Relaxed structures: MnFeCoNi5

In MnFeCoNi5, every Co atom was replaced by Pd or Pt. Each began in the structure of MnFeCoNi5, and the atoms and the lattice relaxed within its symmetry.

MnFeCoNi5 (P4/mmm), spin-polarized, relaxed in PBEsol (VASP):
{"group": "P4/mmm", "cell": {"a": 3.482, "c": 7.058}, "sites": [["Co", "1c", 0.5, 0.5, 0], ["Fe", "1a", 0, 0, 0], ["Mn", "1b", 0, 0, 0.5], ["Ni", "1d", 0.5, 0.5, 0.5], ["Ni", "4i", 0, 0.5, 0.2464]]}

MnFePdNi5 (P4/mmm), spin-polarized, relaxed in PBEsol (VASP):
{"group": "P4/mmm", "cell": {"a": 3.578, "c": 7.083}, "sites": [["Fe", "1a", 0, 0, 0], ["Mn", "1b", 0, 0, 0.5], ["Ni", "1d", 0.5, 0.5, 0.5], ["Ni", "4i", 0, 0.5, 0.2564], ["Pd", "1c", 0.5, 0.5, 0]]}

MnFePtNi5 (P4/mmm), held on the lattice of MnFeCoNi5, spin-polarized, relaxed in PBEsol (VASP):
{"group": "P4/mmm", "cell": {"a": 3.482, "c": 7.058}, "sites": [["Fe", "1a", 0, 0, 0], ["Mn", "1b", 0, 0, 0.5], ["Ni", "1d", 0.5, 0.5, 0.5], ["Ni", "4i", 0, 0.5, 0.2577], ["Pt", "1c", 0.5, 0.5, 0]]}
